Computed properties of MgZn4STe4 (I-4m2)

MgZn4STe4 was modelled from MgHg4STe4 (I-4m2; itself made from MgHg4Te5 by substitution) by replacing Hg by Zn.

We optimised the atoms and lattice with plane-wave PBEsol in VASP, keeping the symmetry. We then ran the hybrid HSE06 (VASP) and the hybrid B3PW91 (VASP) on the result. For comparison we relaxed it with the machine-learned potential SevenNet-l3i5.

Computing times, on virtual CPUs of a shared Intel Xeon server
Method | k-points | One run
PBEsol (VASP) | 6×6×6 | 3.4 min on 1 CPU
HSE06 (VASP) | 4×4×4 | 8.8 min on 16 CPUs
B3PW91 (VASP) | 4×4×4 | 7.7 min on 16 CPUs
SevenNet-l3i5 | n/a | under 1 s on 1 CPU
One run is the wall time to compute the 10-atom cell from scratch, at fixed geometry with those k-points, plus any analysis of its bands, orbitals and charges, which differs between methods.

Spin-orbit coupling is left out of the properties listed below, though the crystal holds Te. The formation energy's elemental references include the S8 molecule. B3PW91 is Becke's global hybrid of three parameters, with PW91 correlation.

data_MgZn4STe4
_symmetry_space_group_name_H-M 'I-4m2'
_symmetry_Int_Tables_number 119
_cell_length_a 4.24
_cell_length_b 4.24
_cell_length_c 30.047
_cell_angle_alpha 90
_cell_angle_beta 90
_cell_angle_gamma 90
loop_
_atom_site_label
_atom_site_fract_x
_atom_site_fract_y
_atom_site_fract_z
Mg1 0 0 0.5
S1 0 0.5 0.25
Te1 0.5 0 0.1605
Te2 0 0.5 0.0584
Zn1 0 0 0.1096
Zn2 0 0 0.2887

Mg has 4 Te at 2.75 Å.

Property | Method and value
Band gap (eV) | PBEsol gives 1.25, HSE06 gives 2.30, B3PW91 gives 2.60
Formation energy (eV/atom) | PBEsol gives −0.520, SevenNet-l3i5 gives −0.592
Volume per atom (Å³) | PBEsol gives 27.00, SevenNet-l3i5 gives 28.49
Bulk modulus (GPa) | PBEsol gives 52, SevenNet-l3i5 gives 47
Harmonic-mean electron mass (m_e) | PBEsol gives 0.116
Harmonic-mean hole mass (m_e) | PBEsol gives 0.24
Shear modulus (GPa) | PBEsol gives 21, SevenNet-l3i5 gives 20

In PBEsol the gap is direct; the valence edge is mainly Te p.

At 0 K, PBEsol finds no imaginary vibration at the zone centre.